Relaxed structures: Sr2GaSi3

In Sr2GaSi3, every Sr atom was replaced by Ca, Ba or La. Each began in the structure of Sr2GaSi3, and the atoms and the lattice relaxed within its symmetry.

Sr2GaSi3 (Pmm2), relaxed in PBEsol (our DFT code):
{"group": "Pmm2", "cell": {"a": 4.161, "b": 4.586, "c": 7.07}, "sites": [["Ga", "1b", 0, 0.5, 0.6625], ["Si", "1b", 0, 0.5, 0.3217], ["Si", "1d", 0.5, 0.5, 0.1624], ["Si", "1d", 0.5, 0.5, 0.8298], ["Sr", "1a", 0, 0, 0.0001], ["Sr", "1c", 0.5, 0, 0.4877]]}

Sr2GaSi3 (Pmm2), relaxed in r2SCAN+SOC (our DFT code):
{"group": "Pmm2", "cell": {"a": 4.182, "b": 4.704, "c": 7.077}, "sites": [["Ga", "1b", 0, 0.5, 0.6627], ["Si", "1b", 0, 0.5, 0.3212], ["Si", "1d", 0.5, 0.5, 0.1628], ["Si", "1d", 0.5, 0.5, 0.8297], ["Sr", "1a", 0, 0, 0.9998], ["Sr", "1c", 0.5, 0, 0.488]]}

Sr2GaSi3 (Pmm2), relaxed in mBEEF (VASP):
{"group": "Pmm2", "cell": {"a": 4.183, "b": 4.743, "c": 7.064}, "sites": [["Ga", "1b", 0, 0.5, 0.6604], ["Si", "1b", 0, 0.5, 0.3197], ["Si", "1d", 0.5, 0.5, 0.1632], ["Si", "1d", 0.5, 0.5, 0.8305], ["Sr", "1a", 0, 0, 0.0016], ["Sr", "1c", 0.5, 0, 0.4888]]}

Sr2GaSi3 (Pmm2), relaxed in HSE06 (our DFT code):
{"group": "Pmm2", "cell": {"a": 4.146, "b": 4.715, "c": 7.123}, "sites": [["Ga", "1b", 0, 0.5, 0.6626], ["Si", "1b", 0, 0.5, 0.323], ["Si", "1d", 0.5, 0.5, 0.1607], ["Si", "1d", 0.5, 0.5, 0.8307], ["Sr", "1a", 0, 0, 0.0003], ["Sr", "1c", 0.5, 0, 0.487]]}

Sr2GaSi3 (Pmm2), relaxed in HISS+SOC (our DFT code):
{"group": "Pmm2", "cell": {"a": 4.126, "b": 4.736, "c": 7.066}, "sites": [["Ga", "1b", 0, 0.5, 0.6628], ["Si", "1b", 0, 0.5, 0.3234], ["Si", "1d", 0.5, 0.5, 0.1607], ["Si", "1d", 0.5, 0.5, 0.83], ["Sr", "1a", 0, 0, 0.0005], ["Sr", "1c", 0.5, 0, 0.4868]]}

Ca2GaSi3 (Pmm2), unstable to distortion according to a learned potential, relaxed in PBEsol (our DFT code):
{"group": "Pmm2", "cell": {"a": 4.109, "b": 4.227, "c": 6.976}, "sites": [["Ca", "1a", 0, 0, 0.0006], ["Ca", "1c", 0.5, 0, 0.4871], ["Ga", "1b", 0, 0.5, 0.6622], ["Si", "1b", 0, 0.5, 0.3216], ["Si", "1d", 0.5, 0.5, 0.1628], ["Si", "1d", 0.5, 0.5, 0.8299]]}

Ca2GaSi3 (Pmm2), unstable to distortion according to a learned potential, relaxed in r2SCAN+SOC (our DFT code):
{"group": "Pmm2", "cell": {"a": 4.122, "b": 4.346, "c": 6.961}, "sites": [["Ca", "1a", 0, 0, 0.0002], ["Ca", "1c", 0.5, 0, 0.4876], ["Ga", "1b", 0, 0.5, 0.6625], ["Si", "1b", 0, 0.5, 0.321], ["Si", "1d", 0.5, 0.5, 0.1632], ["Si", "1d", 0.5, 0.5, 0.8296]]}

Ca2GaSi3 (Pmm2), unstable to distortion according to a learned potential, relaxed in mBEEF (VASP):
{"group": "Pmm2", "cell": {"a": 4.22, "b": 4.418, "c": 6.809}, "sites": [["Ca", "1a", 0, 0, 0.0004], ["Ca", "1c", 0.5, 0, 0.488], ["Ga", "1b", 0, 0.5, 0.6641], ["Si", "1b", 0, 0.5, 0.3141], ["Si", "1d", 0.5, 0.5, 0.1686], ["Si", "1d", 0.5, 0.5, 0.8291]]}

Ca2GaSi3 (Pmm2), unstable to distortion according to a learned potential, relaxed in HSE06 (our DFT code):
{"group": "Pmm2", "cell": {"a": 4.113, "b": 4.346, "c": 7.015}, "sites": [["Ca", "1a", 0, 0, 0.0013], ["Ca", "1c", 0.5, 0, 0.4861], ["Ga", "1b", 0, 0.5, 0.6626], ["Si", "1b", 0, 0.5, 0.3217], ["Si", "1d", 0.5, 0.5, 0.1617], ["Si", "1d", 0.5, 0.5, 0.8309]]}

Ca2GaSi3 (Pmm2), unstable to distortion according to a learned potential, relaxed in HISS+SOC (our DFT code):
{"group": "Pmm2", "cell": {"a": 4.084, "b": 4.377, "c": 6.984}, "sites": [["Ca", "1a", 0, 0, 0.0012], ["Ca", "1c", 0.5, 0, 0.4863], ["Ga", "1b", 0, 0.5, 0.6626], ["Si", "1b", 0, 0.5, 0.3225], ["Si", "1d", 0.5, 0.5, 0.1611], ["Si", "1d", 0.5, 0.5, 0.8305]]}

Ba2GaSi3 (Pmm2), relaxed in PBEsol (our DFT code):
{"group": "Pmm2", "cell": {"a": 4.179, "b": 5.01, "c": 7.143}, "sites": [["Ba", "1a", 0, 0, 0.002], ["Ba", "1c", 0.5, 0, 0.4857], ["Ga", "1b", 0, 0.5, 0.663], ["Si", "1b", 0, 0.5, 0.3225], ["Si", "1d", 0.5, 0.5, 0.1609], ["Si", "1d", 0.5, 0.5, 0.83]]}

Ba2GaSi3 (Pmm2), relaxed in r2SCAN+SOC (our DFT code):
{"group": "Pmm2", "cell": {"a": 4.211, "b": 5.135, "c": 7.17}, "sites": [["Ba", "1a", 0, 0, 0.002], ["Ba", "1c", 0.5, 0, 0.4859], ["Ga", "1b", 0, 0.5, 0.6633], ["Si", "1b", 0, 0.5, 0.3221], ["Si", "1d", 0.5, 0.5, 0.1612], ["Si", "1d", 0.5, 0.5, 0.8298]]}

Ba2GaSi3 (Pmm2), relaxed in mBEEF (VASP):
{"group": "Pmm2", "cell": {"a": 4.205, "b": 5.136, "c": 7.148}, "sites": [["Ba", "1a", 0, 0, 0.0043], ["Ba", "1c", 0.5, 0, 0.4862], ["Ga", "1b", 0, 0.5, 0.6613], ["Si", "1b", 0, 0.5, 0.3207], ["Si", "1d", 0.5, 0.5, 0.1613], ["Si", "1d", 0.5, 0.5, 0.8305]]}

Ba2GaSi3 (Pmm2), relaxed in HSE06 (our DFT code):
{"group": "Pmm2", "cell": {"a": 4.182, "b": 5.112, "c": 7.204}, "sites": [["Ba", "1a", 0, 0, 0.0023], ["Ba", "1c", 0.5, 0, 0.4848], ["Ga", "1b", 0, 0.5, 0.6632], ["Si", "1b", 0, 0.5, 0.3237], ["Si", "1d", 0.5, 0.5, 0.1594], ["Si", "1d", 0.5, 0.5, 0.8307]]}

Ba2GaSi3 (Pmm2), relaxed in HISS+SOC (our DFT code):
{"group": "Pmm2", "cell": {"a": 4.145, "b": 5.137, "c": 7.158}, "sites": [["Ba", "1a", 0, 0, 0.0022], ["Ba", "1c", 0.5, 0, 0.485], ["Ga", "1b", 0, 0.5, 0.6635], ["Si", "1b", 0, 0.5, 0.3249], ["Si", "1d", 0.5, 0.5, 0.1586], ["Si", "1d", 0.5, 0.5, 0.8299]]}

La2GaSi3 (Pmm2), relaxed in PBEsol (our DFT code):
{"group": "Pmm2", "cell": {"a": 4.188, "b": 4.295, "c": 7.116}, "sites": [["Ga", "1b", 0, 0.5, 0.6595], ["La", "1a", 0, 0, 0.9992], ["La", "1c", 0.5, 0, 0.4876], ["Si", "1b", 0, 0.5, 0.3202], ["Si", "1d", 0.5, 0.5, 0.1651], ["Si", "1d", 0.5, 0.5, 0.8326]]}

La2GaSi3 (Pmm2), relaxed in r2SCAN+SOC (our DFT code):
{"group": "Pmm2", "cell": {"a": 4.21, "b": 4.45, "c": 7.08}, "sites": [["Ga", "1b", 0, 0.5, 0.6597], ["La", "1a", 0, 0, 0.9991], ["La", "1c", 0.5, 0, 0.4877], ["Si", "1b", 0, 0.5, 0.319], ["Si", "1d", 0.5, 0.5, 0.1665], ["Si", "1d", 0.5, 0.5, 0.8323]]}

La2GaSi3 (Pmm2), relaxed in mBEEF (VASP):
{"group": "Pmm2", "cell": {"a": 4.175, "b": 4.43, "c": 7.041}, "sites": [["Ga", "1b", 0, 0.5, 0.658], ["La", "1a", 0, 0, 0], ["La", "1c", 0.5, 0, 0.4876], ["Si", "1b", 0, 0.5, 0.3181], ["Si", "1d", 0.5, 0.5, 0.1668], ["Si", "1d", 0.5, 0.5, 0.8337]]}

La2GaSi3 (Pmm2), relaxed in HSE06 (our DFT code) (doubtful: differences from other cells or methods may come from unequal k-meshes, smearings or other settings):
{"group": "Pmm2", "cell": {"a": 4.253, "b": 4.407, "c": 7.019}, "sites": [["Ga", "1b", 0, 0.5, 0.6598], ["La", "1a", 0, 0, 0.0001], ["La", "1c", 0.5, 0, 0.4871], ["Si", "1b", 0, 0.5, 0.3167], ["Si", "1d", 0.5, 0.5, 0.1681], ["Si", "1d", 0.5, 0.5, 0.8324]]}

La2GaSi3 (Pmm2), relaxed in HISS+SOC (our DFT code) (doubtful: differences from other cells or methods may come from unequal k-meshes, smearings or other settings):
{"group": "Pmm2", "cell": {"a": 4.234, "b": 4.424, "c": 6.985}, "sites": [["Ga", "1b", 0, 0.5, 0.6599], ["La", "1a", 0, 0, 0], ["La", "1c", 0.5, 0, 0.4873], ["Si", "1b", 0, 0.5, 0.317], ["Si", "1d", 0.5, 0.5, 0.168], ["Si", "1d", 0.5, 0.5, 0.832]]}

La2GaSi3 (Pmm2), held on the lattice of Sr2GaSi3, relaxed in r2SCAN (our DFT code):
{"group": "Pmm2", "cell": {"a": 4.181, "b": 4.705, "c": 7.08}, "sites": [["Ga", "1b", 0, 0.5, 0.6601], ["La", "1a", 0, 0, 0.9994], ["La", "1c", 0.5, 0, 0.4873], ["Si", "1b", 0, 0.5, 0.3194], ["Si", "1d", 0.5, 0.5, 0.166], ["Si", "1d", 0.5, 0.5, 0.832]]}

La2GaSi3 (Pmm2), held on the lattice of Sr2GaSi3, relaxed in PBEsol (our DFT code):
{"group": "Pmm2", "cell": {"a": 4.161, "b": 4.586, "c": 7.07}, "sites": [["Ga", "1b", 0, 0.5, 0.6598], ["La", "1a", 0, 0, 0.9999], ["La", "1c", 0.5, 0, 0.4868], ["Si", "1b", 0, 0.5, 0.3203], ["Si", "1d", 0.5, 0.5, 0.1654], ["Si", "1d", 0.5, 0.5, 0.832]]}

La2GaSi3 (Pmm2), held on the lattice of Sr2GaSi3, relaxed in r2SCAN+SOC (our DFT code):
{"group": "Pmm2", "cell": {"a": 4.182, "b": 4.704, "c": 7.078}, "sites": [["Ga", "1b", 0, 0.5, 0.66], ["La", "1a", 0, 0, 0.9994], ["La", "1c", 0.5, 0, 0.4873], ["Si", "1b", 0, 0.5, 0.3193], ["Si", "1d", 0.5, 0.5, 0.1661], ["Si", "1d", 0.5, 0.5, 0.832]]}

La2GaSi3 (Pmm2), held on the lattice of Sr2GaSi3, relaxed in mBEEF (VASP):
{"group": "Pmm2", "cell": {"a": 4.182, "b": 4.743, "c": 7.065}, "sites": [["Ga", "1b", 0, 0.5, 0.6599], ["La", "1a", 0, 0, 0.0004], ["La", "1c", 0.5, 0, 0.4867], ["Si", "1b", 0, 0.5, 0.3179], ["Si", "1d", 0.5, 0.5, 0.1663], ["Si", "1d", 0.5, 0.5, 0.8331]]}

La2GaSi3 (Pmm2), held on the lattice of Sr2GaSi3, relaxed in HSE06 (our DFT code):
{"group": "Pmm2", "cell": {"a": 4.148, "b": 4.716, "c": 7.119}, "sites": [["Ga", "1b", 0, 0.5, 0.6607], ["La", "1a", 0, 0, 0.9991], ["La", "1c", 0.5, 0, 0.4862], ["Si", "1b", 0, 0.5, 0.3219], ["Si", "1d", 0.5, 0.5, 0.1637], ["Si", "1d", 0.5, 0.5, 0.8326]]}

La2GaSi3 (Pmm2), held on the lattice of Sr2GaSi3, relaxed in HISS+SOC (our DFT code):
{"group": "Pmm2", "cell": {"a": 4.127, "b": 4.736, "c": 7.066}, "sites": [["Ga", "1b", 0, 0.5, 0.6611], ["La", "1a", 0, 0, 0.9988], ["La", "1c", 0.5, 0, 0.487], ["Si", "1b", 0, 0.5, 0.3221], ["Si", "1d", 0.5, 0.5, 0.1637], ["Si", "1d", 0.5, 0.5, 0.8315]]}
